Relaxed structures: MgAu4CuAl2

One point defect at a time was put into MgAu4CuAl2: Mg vacancy; O interstitial. The perfect cell has 32 atoms. Its lattice was held, and the atoms relaxed.

A neutral Mg vacancy in MgAu4CuAl2 (R-3m), 32-atom cell, relaxed in r2SCAN:
{"group": "R-3m", "cell": {"a": 8.947, "c": 21.957}, "sites": [["Al", "6c", 0, 0, 0.2478], ["Al", "18h", 0.0023, 0.5012, 0.7518], ["Au", "6c", 0, 0, 0.1231], ["Au", "6c", 0, 0, 0.3773], ["Au", "18h", 0.0017, 0.5008, 0.8741], ["Au", "18h", 0.0174, 0.5087, 0.6256], ["Cu", "3b", 0, 0, 0.5], ["Cu", "9d", 0, 0.5, 0.5], ["Mg", "9e", 0, 0.5, 0]]}

A neutral Mg vacancy in MgAu4CuAl2 (R-3m), 32-atom cell, relaxed in PBEsol:
{"group": "R-3m", "cell": {"a": 8.908, "c": 21.867}, "sites": [["Al", "6c", 0, 0, 0.2479], ["Al", "18h", 0.0025, 0.5012, 0.7519], ["Au", "6c", 0, 0, 0.1233], ["Au", "6c", 0, 0, 0.3778], ["Au", "18h", 0.0014, 0.5007, 0.8739], ["Au", "18h", 0.018, 0.509, 0.6255], ["Cu", "3b", 0, 0, 0.5], ["Cu", "9d", 0, 0.5, 0.5], ["Mg", "9e", 0, 0.5, 0]]}

A neutral O interstitial in MgAu4CuAl2 (R-3m), 32-atom cell, relaxed in r2SCAN:
33
Lattice="-4.4737 7.7487 0 -8.9474 0 0 4.4737 -2.5829 7.319" pbc="T T T"
Mg -13.168 7.621 0.02
Mg -6.595 3.827 0.059
Au -9.008 2.6 0.821
Au -6.74 6.529 0.822
Au -11.024 6.383 1.052
Al -6.739 1.304 1.704
Au -4.508 2.621 1.746
Al -4.482 5.212 1.705
Al -2.056 1.205 1.983
Al -8.873 5.141 1.961
Au 0.253 -0.128 2.675
Au -4.452 -0.009 2.733
Au -2.202 3.887 2.733
Au -6.755 3.919 2.827
Cu -2.148 -1.129 3.474
Cu -0.079 2.454 3.472
Cu -11.054 6.4 3.8
Cu -4.551 2.646 4.231
Au -6.789 1.328 4.424
Au -4.528 5.243 4.424
Au -8.815 5.109 4.508
Au -2.306 1.35 4.639
Al -0.123 0.089 5.185
Al -4.578 0.179 5.397
Al -2.428 3.903 5.397
Al -6.613 3.837 5.534
Au -2.36 -1.24 6.152
Au -0.09 2.692 6.151
Au 2.708 -1.546 6.419
O 0.596 -0.326 6.732
Au -4.525 2.631 6.742
Mg 0.035 -2.191 7.227
Mg 1.93 1.093 7.227

A neutral O interstitial in MgAu4CuAl2 (R-3m), 32-atom cell, relaxed in PBEsol:
33
Lattice="-4.4539 7.7144 0 -8.9078 0 0 4.4539 -2.5715 7.289" pbc="T T T"
Mg -6.544 3.797 0.049
Mg -13.116 7.59 0.007
Au -8.951 2.583 0.808
Au -6.696 6.488 0.809
Au -10.979 6.357 1.064
Al -6.715 1.297 1.717
Au -4.483 2.606 1.726
Al -4.465 5.195 1.717
Al -8.823 5.112 1.949
Al -2.062 1.209 1.955
Au 0.21 -0.102 2.66
Au -4.451 -0.007 2.738
Au -2.204 3.885 2.738
Au -6.708 3.892 2.831
Cu -2.163 -1.149 3.443
Cu -0.07 2.476 3.442
Cu -6.592 -1.318 3.781
Cu -4.515 2.625 4.196
Au -6.764 1.324 4.415
Au -4.513 5.224 4.416
Au -8.802 5.101 4.487
Au -2.271 1.33 4.593
Al -0.097 0.074 5.18
Al -4.544 0.175 5.377
Al -2.407 3.875 5.378
Al -6.581 3.818 5.516
Au -2.34 -1.243 6.099
Au -0.077 2.675 6.098
Au 2.67 -1.523 6.381
Au -4.498 2.616 6.705
O 0.594 -0.325 6.763
Mg 0.025 -2.217 7.215
Mg 1.948 1.115 7.215
